Relaxed structures: BaHfAs2

In BaHfAs2, every As atom was replaced by P or Sb. Each began in the structure of BaHfAs2, and the atoms and the lattice relaxed within its symmetry.

BaHfAs2 (R-3m), relaxed in r2SCAN (VASP):
{"group": "R-3m", "cell": {"a": 4.076, "c": 22.13}, "sites": [["As", "6c", 0, 0, 0.2322], ["Ba", "3a", 0, 0, 0], ["Hf", "3b", 0, 0, 0.5]]}

BaHfAs2 (R-3m), relaxed in revTPSS (VASP):
{"group": "R-3m", "cell": {"a": 4.039, "c": 22.13}, "sites": [["As", "6c", 0, 0, 0.2325], ["Ba", "3a", 0, 0, 0], ["Hf", "3b", 0, 0, 0.5]]}

BaHfAs2 (R-3m), relaxed in OFR2 (VASP):
{"group": "R-3m", "cell": {"a": 4.038, "c": 21.905}, "sites": [["As", "6c", 0, 0, 0.2328], ["Ba", "3a", 0, 0, 0], ["Hf", "3b", 0, 0, 0.5]]}

BaHfSb2 (R-3m), relaxed in PBEsol (VASP):
{"group": "R-3m", "cell": {"a": 4.28, "c": 23.333}, "sites": [["Ba", "3a", 0, 0, 0], ["Hf", "3b", 0, 0, 0.5], ["Sb", "6c", 0, 0, 0.2336]]}

BaHfSb2 (R-3m), relaxed in revTPSS (VASP):
{"group": "R-3m", "cell": {"a": 4.303, "c": 23.509}, "sites": [["Ba", "3a", 0, 0, 0], ["Hf", "3b", 0, 0, 0.5], ["Sb", "6c", 0, 0, 0.2332]]}

BaHfSb2 (R-3m), relaxed in OFR2 (VASP):
{"group": "R-3m", "cell": {"a": 4.311, "c": 23.249}, "sites": [["Ba", "3a", 0, 0, 0], ["Hf", "3b", 0, 0, 0.5], ["Sb", "6c", 0, 0, 0.2334]]}

BaHfSb2 (R-3m), held on the lattice of BaHfAs2, relaxed in r2SCAN (VASP):
{"group": "R-3m", "cell": {"a": 4.077, "c": 22.125}, "sites": [["Ba", "3a", 0, 0, 0], ["Hf", "3b", 0, 0, 0.5], ["Sb", "6c", 0, 0, 0.2359]]}

BaHfSb2 (R-3m), held on the lattice of BaHfAs2, relaxed in PBEsol (VASP):
{"group": "R-3m", "cell": {"a": 4.015, "c": 21.961}, "sites": [["Ba", "3a", 0, 0, 0], ["Hf", "3b", 0, 0, 0.5], ["Sb", "6c", 0, 0, 0.2365]]}

BaHfSb2 (R-3m), held on the lattice of BaHfAs2, relaxed in OFR2 (VASP):
{"group": "R-3m", "cell": {"a": 4.038, "c": 21.904}, "sites": [["Ba", "3a", 0, 0, 0], ["Hf", "3b", 0, 0, 0.5], ["Sb", "6c", 0, 0, 0.2363]]}
